Relaxed structures: Zn16CS15

A second C atom was put on S sites at different distances from the first, in C-doped ZnS. All runs used one cell of 32 atoms, in which the atoms and the lattice relaxed.

Zn16CS15 (P3m1), spin-polarized, relaxed in r2SCAN:
{"group": "P3m1", "cell": {"a": 7.563, "c": 12.328}, "sites": [["C", "1a", 0, 0, 0.8061], ["S", "1a", 0, 0, 0.3117], ["S", "1b", "1/3", "2/3", 0.0624], ["S", "1c", "2/3", "1/3", 0.5643], ["S", "3d", 0.004, 0.502, 0.811], ["S", "3d", 0.1653, 0.3305, 0.5673], ["S", "3d", 0.3281, 0.1641, 0.0575], ["S", "3d", 0.5004, 0.0009, 0.3133], ["Zn", "1a", 0, 0, 0.4994], ["Zn", "1a", 0, 0, 0.9789], ["Zn", "1b", "1/3", "2/3", 0.2504], ["Zn", "1c", "2/3", "1/3", 0.754], ["Zn", "3d", 0.0007, 0.5004, 0.5035], ["Zn", "3d", 0.1488, 0.2976, 0.7598], ["Zn", "3d", 0.3323, 0.1661, 0.2476], ["Zn", "3d", 0.5, 0, 0.9976]]}

Zn16CS15 (P3m1), spin-polarized, relaxed in PBEsol (doubtful):
{"group": "P3m1", "cell": {"a": 7.489, "c": 12.308}, "sites": [["C", "1a", 0, 0, 0.8138], ["S", "1a", 0, 0, 0.3119], ["S", "1b", "1/3", "2/3", 0.0621], ["S", "1c", "2/3", "1/3", 0.565], ["S", "3d", 0.0053, 0.5027, 0.811], ["S", "3d", 0.1655, 0.331, 0.5667], ["S", "3d", 0.3271, 0.1636, 0.0593], ["S", "3d", 0.5003, 0.0006, 0.3138], ["Zn", "1a", 0, 0, 0.4987], ["Zn", "1a", 0, 0, 0.9742], ["Zn", "1b", "1/3", "2/3", 0.2493], ["Zn", "1c", "2/3", "1/3", 0.7545], ["Zn", "3d", 0.0007, 0.5003, 0.5028], ["Zn", "3d", 0.1454, 0.2909, 0.758], ["Zn", "3d", 0.3331, 0.1666, 0.2475], ["Zn", "3d", 0.5009, 0.0019, 0.9978]]}

Zn8CS7 (Cm), close pair, relaxed in r2SCAN:
{"group": "Cm", "cell": {"a": 13.043, "b": 7.453, "c": 12.196, "beta": 91.62}, "sites": [["C", "2a", 0.0138, 0, 0.822], ["C", "2a", 0.1603, 0, 0.0488], ["S", "2a", 0.007, 0.5, 0.8115], ["S", "2a", 0.1685, 0.5, 0.0587], ["S", "2a", 0.3358, 0, 0.5629], ["S", "2a", 0.3384, 0.5, 0.5712], ["S", "2a", 0.4953, 0.5, 0.3093], ["S", "2a", 0.4981, 0, 0.3135], ["S", "4b", 0.0861, 0.2475, 0.568], ["S", "4b", 0.2427, 0.2409, 0.3076], ["S", "4b", 0.2552, 0.2526, 0.8147], ["S", "4b", 0.4135, 0.2524, 0.0583], ["Zn", "2a", 0.0006, 0, 0.498], ["Zn", "2a", 0.0015, 0.5, 0.5036], ["Zn", "2a", 0.0118, 0, 0.9906], ["Zn", "2a", 0.1501, 0, 0.2176], ["Zn", "2a", 0.1633, 0.5, 0.2465], ["Zn", "2a", 0.3379, 0, 0.7532], ["Zn", "2a", 0.3612, 0.5, 0.773], ["Zn", "2a", 0.4992, 0, 0.0006], ["Zn", "4b", 0.0814, 0.2209, 0.7603], ["Zn", "4b", 0.2401, 0.2173, 0.0029], ["Zn", "4b", 0.2503, 0.251, 0.5001], ["Zn", "4b", 0.4093, 0.2479, 0.2475]]}

Zn8CS7 (Cm), close pair, relaxed in PBEsol:
{"group": "Cm", "cell": {"a": 12.952, "b": 7.404, "c": 12.121, "beta": 91.55}, "sites": [["C", "2a", 0.013, 0, 0.8219], ["C", "2a", 0.1607, 0, 0.0498], ["S", "2a", 0.0071, 0.5, 0.8115], ["S", "2a", 0.1692, 0.5, 0.0585], ["S", "2a", 0.3357, 0, 0.5634], ["S", "2a", 0.3381, 0.5, 0.5714], ["S", "2a", 0.4958, 0.5, 0.3093], ["S", "2a", 0.4982, 0, 0.3134], ["S", "4b", 0.086, 0.2476, 0.5684], ["S", "4b", 0.2427, 0.2404, 0.3079], ["S", "4b", 0.2546, 0.2534, 0.8147], ["S", "4b", 0.4137, 0.2533, 0.0577], ["Zn", "2a", 0.0004, 0, 0.4979], ["Zn", "2a", 0.0015, 0.5, 0.5034], ["Zn", "2a", 0.0129, 0, 0.9899], ["Zn", "2a", 0.1507, 0, 0.2166], ["Zn", "2a", 0.1636, 0.5, 0.2464], ["Zn", "2a", 0.3375, 0, 0.754], ["Zn", "2a", 0.3613, 0.5, 0.7724], ["Zn", "2a", 0.4995, 0, 0.0008], ["Zn", "4b", 0.0806, 0.2202, 0.7606], ["Zn", "4b", 0.2401, 0.2165, 0.0033], ["Zn", "4b", 0.2502, 0.2511, 0.5], ["Zn", "4b", 0.4094, 0.2482, 0.2471]]}

Zn8CS7 (P3m1), middle pair, relaxed in r2SCAN:
{"group": "P3m1", "cell": {"a": 7.443, "c": 12.351}, "sites": [["C", "1a", 0, 0, 0.8159], ["C", "1b", "1/3", "2/3", 0.0659], ["S", "1a", 0, 0, 0.3118], ["S", "1c", "2/3", "1/3", 0.5666], ["S", "3d", 0.0054, 0.5027, 0.3116], ["S", "3d", 0.0072, 0.5036, 0.8152], ["S", "3d", 0.1657, 0.3314, 0.5671], ["S", "3d", 0.3316, 0.1658, 0.0585], ["Zn", "1a", 0, 0, 0.4974], ["Zn", "1a", 0, 0, 0.977], ["Zn", "1b", "1/3", "2/3", 0.2256], ["Zn", "1c", "2/3", "1/3", 0.7584], ["Zn", "3d", 0.0008, 0.5004, 0.5002], ["Zn", "3d", 0.0401, 0.52, 0.0046], ["Zn", "3d", 0.1467, 0.2935, 0.7573], ["Zn", "3d", 0.3344, 0.1672, 0.2459]]}

Zn8CS7 (P3m1), middle pair, relaxed in PBEsol:
{"group": "P3m1", "cell": {"a": 7.395, "c": 12.272}, "sites": [["C", "1a", 0, 0, 0.816], ["C", "1b", "1/3", "2/3", 0.0655], ["S", "1a", 0, 0, 0.3114], ["S", "1c", "2/3", "1/3", 0.567], ["S", "3d", 0.006, 0.503, 0.3116], ["S", "3d", 0.008, 0.504, 0.815], ["S", "3d", 0.1657, 0.3314, 0.5676], ["S", "3d", 0.3321, 0.166, 0.0581], ["Zn", "1a", 0, 0, 0.4972], ["Zn", "1a", 0, 0, 0.9773], ["Zn", "1b", "1/3", "2/3", 0.2248], ["Zn", "1c", "2/3", "1/3", 0.7589], ["Zn", "3d", 0.0008, 0.5004, 0.5002], ["Zn", "3d", 0.0413, 0.5207, 0.0047], ["Zn", "3d", 0.1463, 0.2925, 0.758], ["Zn", "3d", 0.3349, 0.1674, 0.2454]]}

Zn8CS7 (P63mc), far pair, relaxed in r2SCAN:
{"group": "P6_3mc", "cell": {"a": 7.448, "c": 12.327}, "sites": [["C", "2a", 0, 0, 0.313], ["S", "2b", "1/3", "2/3", 0.0652], ["S", "6c", 0.0055, 0.5027, 0.8126], ["S", "6c", 0.1618, 0.3237, 0.5632], ["Zn", "2a", 0, 0, 0.4736], ["Zn", "2b", "1/3", "2/3", 0.2534], ["Zn", "6c", 0.0019, 0.501, 0.5009], ["Zn", "6c", 0.1461, 0.2922, 0.7548]]}

Zn8CS7 (P63mc), far pair, relaxed in PBEsol:
{"group": "P6_3mc", "cell": {"a": 7.397, "c": 12.255}, "sites": [["C", "2a", 0, 0, 0.313], ["S", "2b", "1/3", "2/3", 0.0654], ["S", "6c", 0.0064, 0.5032, 0.8125], ["S", "6c", 0.1616, 0.3232, 0.5634], ["Zn", "2a", 0, 0, 0.4733], ["Zn", "2b", "1/3", "2/3", 0.2537], ["Zn", "6c", 0.0022, 0.5011, 0.5007], ["Zn", "6c", 0.1457, 0.2915, 0.755]]}
